Relaxed structures: MgCd5S2Se4

One point defect at a time was put into MgCd5S2Se4: S vacancy (next to 4 Cd); Cd vacancy (next to 4 Se). The perfect cell has 24 atoms. Its lattice was held, and the atoms relaxed.

MgCd5S2Se4 (R3), relaxed in r2SCAN:
{"group": "R3", "cell": {"a": 7.375, "c": 20.791}, "sites": [["Cd", "3a", 0, 0, 0.0021], ["Cd", "3a", 0, 0, 0.328], ["Cd", "9b", 0.0116, 0.674, 0.1687], ["Mg", "3a", 0, 0, 0.6639], ["S", "3a", 0, 0, 0.2053], ["S", "3a", 0, 0, 0.5452], ["Se", "3a", 0, 0, 0.8749], ["Se", "9b", 0.0099, 0.6712, 0.3743]]}

MgCd5S2Se4 (R3), relaxed in PBEsol:
{"group": "R3", "cell": {"a": 7.315, "c": 20.652}, "sites": [["Cd", "3a", 0, 0, 0.672], ["Cd", "3a", 0, 0, 0.9985], ["Cd", "9b", 0.0037, 0.6585, 0.1645], ["Mg", "3a", 0, 0, 0.3362], ["S", "3a", 0, 0, 0.4555], ["S", "3a", 0, 0, 0.7944], ["Se", "3a", 0, 0, 0.1254], ["Se", "9b", 0.0038, 0.6625, 0.9587]]}

MgCd5S2Se4 (R3), relaxed in r2SCAN+D3(BJ)-ATM:
{"group": "R3", "cell": {"a": 7.342, "c": 20.71}, "sites": [["Cd", "3a", 0, 0, 0.6723], ["Cd", "3a", 0, 0, 0.9977], ["Cd", "9b", 0.0046, 0.6596, 0.1646], ["Mg", "3a", 0, 0, 0.3361], ["S", "3a", 0, 0, 0.4547], ["S", "3a", 0, 0, 0.795], ["Se", "3a", 0, 0, 0.125], ["Se", "9b", 0.0049, 0.677, 0.2924]]}

A neutral S vacancy (next to 4 Cd) in MgCd5S2Se4 (R3), 24-atom cell, relaxed in r2SCAN:
23
Lattice="-3.6873 6.3865 0 3.6873 6.3865 0 -3.6873 2.1288 -13.8605" pbc="T T T"
Cd -3.687 10.644 -13.075
S -3.687 6.387 -11.366
Se 0 8.515 -11.263
Cd -2.235 4.335 -10.613
Cd -2.637 8.67 -10.613
Cd -2.503 12.541 -10.613
Se -2.446 4.238 -7.912
Se -2.447 8.535 -7.912
Se -2.481 12.773 -7.912
Mg 0 8.515 -7.021
Cd 0 4.258 -6.868
Cd -3.687 6.387 -6.903
S 0 8.515 -4.507
S -3.687 6.387 -4.296
Se 0 4.258 -4.224
Cd -2.578 4.199 -3.436
Cd 1.239 6.52 -3.436
Cd -2.348 8.441 -3.436
Se -2.48 4.118 -0.744
Se 1.119 6.475 -0.744
Se -2.326 8.567 -0.744
Cd -3.687 6.387 -0.082
Mg 0 4.258 -0.002

A neutral S vacancy (next to 4 Cd) in MgCd5S2Se4 (R3), 24-atom cell, relaxed in PBEsol:
23
Lattice="-3.6573 6.3345 0 3.6573 6.3345 0 -3.6573 2.1115 -13.7677" pbc="T T T"
Cd -3.657 10.558 -12.97
S -3.657 6.335 -11.283
Se 0 8.446 -11.176
Cd -2.199 4.305 -10.556
Cd -2.628 8.612 -10.556
Cd -2.487 12.421 -10.556
Se -2.414 4.217 -7.873
Se -2.445 8.47 -7.873
Se -2.456 12.651 -7.873
Mg 0 8.446 -6.986
Cd -3.657 6.335 -6.861
Cd 0 4.223 -6.808
S 0 8.446 -4.468
S -3.657 6.335 -4.273
Se 0 4.223 -4.18
Cd -2.564 4.167 -3.41
Cd 1.234 6.472 -3.41
Cd -2.327 8.365 -3.41
Se -2.482 4.077 -0.736
Se 1.115 6.446 -0.736
Se -2.29 8.48 -0.736
Cd -3.657 6.335 -0.063
Mg 0 4.223 -0.007

A neutral S vacancy (next to 4 Cd) in MgCd5S2Se4 (R3), 24-atom cell, relaxed in r2SCAN+D3(BJ)-ATM:
23
Lattice="-3.6712 6.3586 0 3.6712 6.3586 0 -3.6712 2.1195 -13.8064" pbc="T T T"
Mg -3.671 6.359 -13.802
Cd -3.671 10.598 -13.013
S -3.671 6.359 -11.316
Se 0 8.478 -11.208
Cd -2.197 4.318 -10.582
Cd -2.641 8.656 -10.582
Cd -2.505 12.461 -10.582
Se -2.432 4.22 -7.889
Se -2.439 8.501 -7.889
Se -2.472 12.713 -7.889
Mg 0 8.478 -7.008
Cd -3.671 6.359 -6.881
Cd 0 4.239 -6.831
S 0 8.478 -4.5
S -3.671 6.359 -4.281
Se 0 4.239 -4.196
Cd -2.572 4.179 -3.42
Cd 1.234 6.496 -3.42
Cd -2.333 8.401 -3.42
Se -2.472 4.094 -0.737
Se 1.11 6.452 -0.737
Se -2.31 8.53 -0.737
Cd -3.671 6.359 -0.072

A neutral Cd vacancy (next to 4 Se) in MgCd5S2Se4 (R3), 24-atom cell, spin-polarized, relaxed in r2SCAN:
23
Lattice="-3.6873 6.3865 0 3.6873 6.3865 0 -3.6873 2.1288 -13.8605" pbc="T T T"
Cd -3.687 10.644 -13.814
Mg -3.687 6.387 -13.749
S -3.687 6.387 -11.268
S -3.687 10.644 -11.252
Se 0 8.515 -11.224
Cd -2.41 4.329 -10.354
Cd -2.544 8.521 -10.354
Cd -2.42 12.696 -10.354
Se -2.395 4.228 -7.703
Se -2.464 8.585 -7.703
Se -2.516 12.733 -7.703
Cd -3.687 6.387 -6.858
Mg 0 8.515 -6.854
Se 0 4.258 -4.555
S 0 8.515 -4.382
S -3.687 6.387 -4.289
Cd -2.474 4.242 -3.573
Cd 1.224 6.408 -3.573
Cd -2.437 8.509 -3.573
Se -2.379 4.243 -0.887
Se 1.177 6.325 -0.887
Se -2.485 8.591 -0.887
Cd -3.687 6.387 -0.031

A neutral Cd vacancy (next to 4 Se) in MgCd5S2Se4 (R3), 24-atom cell, spin-polarized, relaxed in PBEsol:
23
Lattice="-3.6573 6.3345 0 3.6573 6.3345 0 -3.6573 2.1115 -13.7677" pbc="T T T"
Cd -3.657 10.558 -13.723
Mg -3.657 6.335 -13.64
S -3.657 6.335 -11.158
S -3.657 10.558 -11.181
Se 0 8.446 -11.129
Cd -2.384 4.295 -10.255
Cd -2.528 8.457 -10.255
Cd -2.403 12.586 -10.255
Se -2.303 4.212 -7.631
Se -2.496 8.569 -7.631
Se -2.515 12.558 -7.631
Cd -3.657 6.335 -6.841
Mg 0 8.446 -6.832
Se 0 4.223 -4.595
S -3.657 6.335 -4.282
S 0 8.446 -4.347
Cd -2.429 4.211 -3.568
Cd 1.204 6.332 -3.568
Cd -2.432 8.46 -3.568
Se -2.372 4.212 -0.892
Se 1.177 6.282 -0.892
Se -2.462 8.509 -0.892
Cd -3.657 6.335 -0.015

A neutral Cd vacancy (next to 4 Se) in MgCd5S2Se4 (R3), 24-atom cell, spin-polarized, relaxed in r2SCAN+D3(BJ)-ATM:
23
Lattice="-3.6712 6.3586 0 3.6712 6.3586 0 -3.6712 2.1195 -13.8064" pbc="T T T"
Cd -3.671 10.598 -13.769
Mg -3.671 6.359 -13.683
S -3.671 6.359 -11.212
Se 0 8.478 -11.173
S -3.671 10.598 -11.215
Cd -2.394 4.31 -10.3
Cd -2.535 8.49 -10.3
Cd -2.413 12.635 -10.3
Se -2.351 4.209 -7.656
Se -2.47 8.577 -7.656
Se -2.521 12.648 -7.656
Cd -3.671 6.359 -6.842
Mg 0 8.478 -6.837
Se 0 4.239 -4.578
S 0 8.478 -4.369
S -3.671 6.359 -4.277
Cd -2.457 4.224 -3.567
Cd 1.215 6.375 -3.567
Cd -2.429 8.477 -3.567
Se -2.363 4.227 -0.889
Se 1.171 6.292 -0.889
Se -2.479 8.557 -0.889
Cd -3.671 6.359 -0.029
